Relaxed structures: Ti2MoAl

In Ti2MoAl, every Al atom was replaced by Ni, Cu or Ga. Each began in the structure of Ti2MoAl, and the atoms and the lattice relaxed within its symmetry.

Ti2MoAl (Fm-3m), relaxed in r2SCAN (VASP):
{"group": "Fm-3m", "cell": {"a": 6.34}, "sites": [["Al", "4b", 0, 0, 0.5], ["Mo", "4a", 0, 0, 0], ["Ti", "8c", 0.25, 0.25, 0.25]]}

Ti2MoNi (Fm-3m), relaxed in LDA (ABINIT):
{"group": "Fm-3m", "cell": {"a": 6.022}, "sites": [["Mo", "4a", 0, 0, 0], ["Ni", "4b", 0, 0, 0.5], ["Ti", "8c", 0.25, 0.25, 0.25]]}

Ti2MoCu (Fm-3m), relaxed in LDA (ABINIT):
{"group": "Fm-3m", "cell": {"a": 6.088}, "sites": [["Cu", "4b", 0, 0, 0.5], ["Mo", "4a", 0, 0, 0], ["Ti", "8c", 0.25, 0.25, 0.25]]}

Ti2MoGa (Fm-3m), relaxed in PBEsol (VASP):
{"group": "Fm-3m", "cell": {"a": 6.246}, "sites": [["Ga", "4b", 0, 0, 0.5], ["Mo", "4a", 0, 0, 0], ["Ti", "8c", 0.25, 0.25, 0.25]]}

Ti2MoGa (Fm-3m), relaxed in LDA (ABINIT):
{"group": "Fm-3m", "cell": {"a": 6.185}, "sites": [["Ga", "4b", 0, 0, 0.5], ["Mo", "4a", 0, 0, 0], ["Ti", "8c", 0.25, 0.25, 0.25]]}

Ti2MoNi (Fm-3m), held on the lattice of Ti2MoAl, spin-polarized, relaxed in r2SCAN (VASP):
{"group": "Fm-3m", "cell": {"a": 6.34}, "sites": [["Mo", "4a", 0, 0, 0], ["Ni", "4b", 0, 0, 0.5], ["Ti", "8c", 0.25, 0.25, 0.25]]}

Ti2MoNi (Fm-3m), held on the lattice of Ti2MoAl, spin-polarized, relaxed in PBEsol (VASP):
{"group": "Fm-3m", "cell": {"a": 6.289}, "sites": [["Mo", "4a", 0, 0, 0], ["Ni", "4b", 0, 0, 0.5], ["Ti", "8c", 0.25, 0.25, 0.25]]}

Ti2MoNi (Fm-3m), held on the lattice of Ti2MoAl, spin-polarized, relaxed in LDA (ABINIT):
{"group": "Fm-3m", "cell": {"a": 6.23}, "sites": [["Mo", "4a", 0, 0, 0], ["Ni", "4b", 0, 0, 0.5], ["Ti", "8c", 0.25, 0.25, 0.25]]}
